Relaxed structures: Pb2ZrTiO6

In Pb2ZrTiO6, every Zr atom was replaced by Sn or Hf. Each began in the structure of Pb2ZrTiO6, and the atoms and the lattice relaxed within its symmetry.

Pb2SnTiO6 (P4mm), relaxed in PBE (VASP):
{"group": "P4mm", "cell": {"a": 5.669, "c": 4.306}, "sites": [["O", "1a", 0, 0, 0.008], ["O", "1b", 0.5, 0.5, 0.9687], ["O", "4d", 0.2431, 0.2431, 0.5084], ["Pb", "2c", 0, 0.5, 0.8759], ["Sn", "1b", 0.5, 0.5, 0.4428], ["Ti", "1a", 0, 0, 0.4148]]}

Pb2HfTiO6 (P4mm), relaxed in PBE (VASP):
{"group": "P4mm", "cell": {"a": 5.685, "c": 4.298}, "sites": [["Hf", "1b", 0.5, 0.5, 0.4376], ["O", "1a", 0, 0, 0.0104], ["O", "1b", 0.5, 0.5, 0.9741], ["O", "4d", 0.2432, 0.2432, 0.5074], ["Pb", "2c", 0, 0.5, 0.8739], ["Ti", "1a", 0, 0, 0.4199]]}
